Relaxed structures: AuCu3Sn4

Films of AuCu3Sn4 with (010) faces were cut to different thicknesses. Each has the bulk's composition, and bare surfaces. Indices refer to the conventional cell of the ordered crystal (C2/m). On the hexagonal axes of the simpler crystal in which Cu and Au aren't told apart, (010) is of the type {11-20}. The in-plane lattice was held at the bulk's, and all atoms relaxed.

The (010) surface of AuCu3Sn4 (C2/m), 4.3 Å film, relaxed in PBE:
16
Lattice="10.4159 0.0089 0 -0.013 7.3654 0 0 0 15.1332" pbc="T T F"
Sn 0.938 1.232 6.124
Sn 9.465 6.142 6.124
Sn 6.765 1.668 6.462
Sn 3.637 5.706 6.462
Cu 5.201 3.687 6.796
Au -0.006 3.683 6.981
Cu 2.572 3.219 7.195
Cu 7.831 4.156 7.195
Cu 2.63 0.468 7.938
Cu 7.773 6.906 7.938
Au 5.208 0.004 8.152
Cu 0 0 8.337
Sn 8.852 2.028 8.671
Sn 1.551 5.346 8.671
Sn 4.263 2.455 9.009
Sn 6.139 4.919 9.009

The (010) surface of AuCu3Sn4 (C2/m), 6.4 Å film, relaxed in PBE:
24
Lattice="10.4159 0.0089 0 -0.013 7.3654 0 0 0 17.2664" pbc="T T F"
Sn 1.235 1.06 6.426
Sn 9.168 6.314 6.426
Au -0.006 3.683 6.532
Sn 6.716 1.369 6.611
Sn 3.687 6.006 6.611
Cu 2.606 3.545 6.656
Cu 7.797 3.829 6.656
Cu 5.201 3.687 6.755
Cu 0 0 8.633
Au 5.208 0.004 8.633
Cu 2.513 0.072 8.633
Sn 9.119 2.313 8.633
Sn 3.825 2.376 8.633
Sn 6.578 4.998 8.633
Sn 1.284 5.062 8.633
Cu 7.89 7.302 8.633
Cu 5.201 3.687 10.511
Cu 2.606 3.545 10.61
Cu 7.797 3.829 10.61
Sn 6.716 1.369 10.655
Au -0.006 3.683 10.734
Sn 3.687 6.006 10.655
Sn 1.235 1.06 10.84
Sn 9.168 6.314 10.84

The (010) surface of AuCu3Sn4 (C2/m), 8.5 Å film, relaxed in PBE:
32
Lattice="10.4159 0.0089 0 -0.013 7.3654 0 0 0 19.3995" pbc="T T F"
Sn 1.295 1.128 6.493
Sn 6.651 1.286 6.488
Au -0.006 3.683 6.542
Sn 3.752 6.088 6.488
Sn 9.108 6.246 6.493
Cu 2.638 3.619 6.634
Cu 7.765 3.756 6.634
Cu 5.201 3.687 6.69
Au 5.208 0.004 8.591
Cu 2.549 0.05 8.641
Sn 9.051 2.359 8.627
Sn 1.352 5.015 8.627
Cu 7.854 7.324 8.641
Cu 0 0 8.652
Sn 3.866 2.47 8.659
Sn 6.537 4.904 8.659
Sn 1.335 1.217 10.741
Cu 5.201 3.687 10.747
Sn 9.068 6.157 10.741
Sn 6.566 1.337 10.772
Cu 2.652 3.637 10.759
Au -0.006 3.683 10.808
Cu 7.751 3.737 10.759
Sn 3.837 6.037 10.772
Cu 0 0 12.71
Cu 2.564 0.069 12.765
Cu 7.839 7.306 12.765
Au 5.208 0.004 12.858
Sn 8.966 2.41 12.911
Sn 3.906 2.559 12.906
Sn 6.497 4.815 12.906
Sn 1.437 4.964 12.911

The (010) surface of AuCu3Sn4 (C2/m), 10.7 Å film, relaxed in PBE:
40
Lattice="10.4159 0.0089 0 -0.013 7.3654 0 0 0 21.5327" pbc="T T F"
Sn 6.666 1.34 6.544
Sn 3.737 6.034 6.544
Sn 1.332 1.189 6.553
Au -0.006 3.683 6.584
Sn 9.071 6.185 6.553
Cu 2.639 3.608 6.677
Cu 7.764 3.767 6.677
Cu 5.201 3.687 6.756
Cu 0 0 8.628
Au 5.208 0.004 8.574
Sn 9.036 2.342 8.63
Sn 1.367 5.032 8.63
Cu 2.552 0.049 8.677
Sn 3.855 2.445 8.682
Sn 6.548 4.929 8.682
Cu 7.851 7.325 8.677
Sn 1.298 1.157 10.766
Sn 6.554 1.261 10.766
Au -0.006 3.683 10.766
Cu 2.648 3.667 10.766
Cu 5.201 3.687 10.766
Cu 7.755 3.707 10.766
Sn 3.849 6.113 10.766
Sn 9.105 6.217 10.766
Cu 0 0 12.905
Cu 2.552 0.049 12.855
Sn 9.036 2.342 12.903
Sn 3.855 2.445 12.851
Sn 6.548 4.929 12.851
Sn 1.367 5.032 12.903
Cu 7.851 7.325 12.855
Au 5.208 0.004 12.959
Cu 5.201 3.687 14.777
Cu 2.639 3.608 14.856
Au -0.006 3.683 14.949
Cu 7.764 3.767 14.856
Sn 1.332 1.189 14.98
Sn 6.666 1.34 14.989
Sn 3.737 6.034 14.989
Sn 9.071 6.185 14.98
